Crystal record: Li2Cu4FeO4 (P42/nmc)

The starting structure is that of Li6ZnO4 (P42/nmc), with Zn replaced by Fe, and the Li on one of its sites replaced by Cu.

VASP relaxed the atoms and the lattice in PBE+U, with PBE PAW potentials (Li_sv, O, Fe_pv, Cu), a 520 eV cutoff, Gaussian smearing of 0.05 eV, U = 5.3 eV on Fe d and 3×3×5 k-points along the computed cell's own vectors. r2SCAN was run once at that geometry, with no U, from the same starting spins. The spins are collinear and spin–orbit coupling is left out, so no moment has an orbital part. An atom's moment is the part within a sphere round it, so the atoms' moments needn't add up to the cell's. In a test, such moments on V to Ni lay typically 0.2 to 0.4 μB from measured ordered moments. In a test, a search of spin orders like the one below ended with antiparallel spins for three in four known antiferromagnets, and with parallel ones for seven in eight ferromagnets.

Computing times, on virtual CPUs of a shared server
Method | k-points | Work | Runs | Total CPU time
PBE+U (VASP) | 3×3×5 | 1 cell of 22 atoms, relaxed | 4 | 26 min
r2SCAN (VASP) | 3×3×5 | 1 cell of 22 atoms, fixed geometry | 1 | 26 min
A total includes any relaxation, mostly from another method's geometry, and further runs for band edges, spin states, other properties or references, whose cells and meshes can differ.

The PBE+U formation energy is against the pure elements, each relaxed by the same method but with no U on Fe. It includes the fitted corrections of Wang et al. (2021) that the Materials Project uses: −0.687 eV for each O and −2.256 eV for each Fe. In a test on known compounds, such values lay typically 0.05 eV per atom from measured enthalpies, and over 0.18 in one case of ten. It doesn't show whether the crystal is stable against other compounds.

The crystal is tetragonal (P42/nmc). Its 22-atom cell in extended XYZ format, in Å:
22
Lattice="7.2018 0 0 0 7.2018 0 0 0 4.6109" pbc="T T T"
Li 0 3.601 2.099
Li 3.601 0 0.207
Li 3.601 0 2.512
Li 0 3.601 4.404
O 5.242 0 1.33
O 3.601 1.641 3.635
O 1.641 3.601 0.976
O 0 1.96 3.281
O 0 5.242 3.281
O 3.601 5.561 3.635
O 1.96 0 1.33
O 5.561 3.601 0.976
Fe 3.601 3.601 0
Fe 0 0 2.305
Cu 2.358 4.843 2.305
Cu 1.243 1.243 0
Cu 5.959 5.959 0
Cu 4.843 2.358 2.305
Cu 1.243 5.959 0
Cu 2.358 2.358 2.305
Cu 4.843 4.843 2.305
Cu 5.959 1.243 0

Spin moments in μB, in the same order of atoms:
PBE+U: 0.00 0.00 0.00 0.00 0.03 0.03 0.03 0.03 0.03 0.03 0.03 0.03 3.70 3.70 0.02 0.02 0.02 0.02 0.02 0.02 0.02 0.02
r2SCAN: 0.00 0.00 0.00 0.00 0.06 0.06 0.06 0.06 0.06 0.06 0.06 0.06 3.55 3.55 0.03 0.03 0.03 0.03 0.03 0.03 0.03 0.03

Net spin moment of the 22-atom cell: PBE+U gives 8.00 μB, r2SCAN gives 8.00 μB
Formation energy: PBE+U gives −1.064 eV/atom
Volume: PBE+U gives 10.87 Å³ per atom

In PBE+U the state given has parallel spins, and a gap at the computed k-points. Its spins started with sizes of 5 μB on Fe and 1 μB on Cu. The crystal was first relaxed from a start with parallel spins, and one other pattern of signs was then tried at that geometry. The first state is the one given. The other had antiparallel spins that cancel, and lay within 1 meV per atom of Fe of it, above or below. So small a difference leaves the true order open. The relaxation kept the symmetry of the atoms and their starting spins. Any distortions of under 0.02 Å were then averaged out.